Computed properties of YAgSSe (Cmm2)

The starting structure is a calculated one from the Open Quantum Materials Database.

We optimised the atoms and lattice with plane-wave r2SCAN in our DFT code, keeping the symmetry. We then ran the hybrid HSE06 (VASP) and LDA+SOC (GPAW) on the result. For comparison we relaxed it with PBEsol (our DFT code).

Computing times, on virtual CPUs of a shared AMD EPYC server
Method | k-points | One run
r2SCAN (our DFT code) | 4×4×6 | 60 s on 1 CPU
PBEsol (our DFT code) | 4×4×6 | 24 s on 1 CPU
LDA+SOC (GPAW) | 4×4×6 | not given
MGGAC (VASP) | 4×4×6 | not given
r2SCAN+D3(BJ)-ATM (our DFT code) | 4×4×6 | 36 s on 1 CPU
r2SCANh (VASP) | 2×2×3 | not given
HSE06 (VASP) | 2×2×3 | not given
One run is the wall time to compute the 8-atom cell from scratch, at fixed geometry with those k-points, plus any analysis of its bands, orbitals and charges, which differs between methods.

The formation energy's elemental references include the S8 molecule.

The crystal is orthorhombic (Cmm2). Its primitive cell in extended XYZ format, in Å:
8
Lattice="4.8413 4.5931 0 -4.8413 4.5931 0 0 0 4.1728" pbc="T T T"
S 0 2.764 0.953
S 0 6.422 0.953
Se 2.875 4.593 2.87
Se -2.875 4.593 2.87
Y 0 0 0.77
Y 0 4.593 3.065
Ag -2.421 2.297 0.02
Ag 2.421 2.297 0.02

Property | Method and value
Band gap (eV) | r2SCAN gives 1.33, HSE06 gives 1.88, PBEsol gives 0.93, LDA+SOC gives 0.79
Formation energy (eV/atom) | r2SCAN gives −1.514, PBEsol gives −1.305
Volume per atom (Å³) | r2SCAN gives 23.20, PBEsol gives 22.17
Mean static permittivity | r2SCAN gives 17.3
Bulk modulus (GPa) | PBEsol gives 64
Harmonic-mean electron mass (m_e) | r2SCAN gives 0.373, PBEsol gives 0.332, LDA+SOC gives 0.285
Harmonic-mean hole mass (m_e) | r2SCAN gives 0.60, PBEsol gives 0.55, LDA+SOC gives 0.57
Mean electronic permittivity | r2SCAN gives 7.46
Shear modulus (GPa) | PBEsol gives 30
Debye temperature from elasticity (K) | PBEsol gives 271

In r2SCAN the gap is direct; the valence edge is mainly S p, Se p and Ag d; the conduction edge is mainly Y d and Ag s.

At 0 K, r2SCAN finds no imaginary vibration at the zone centre.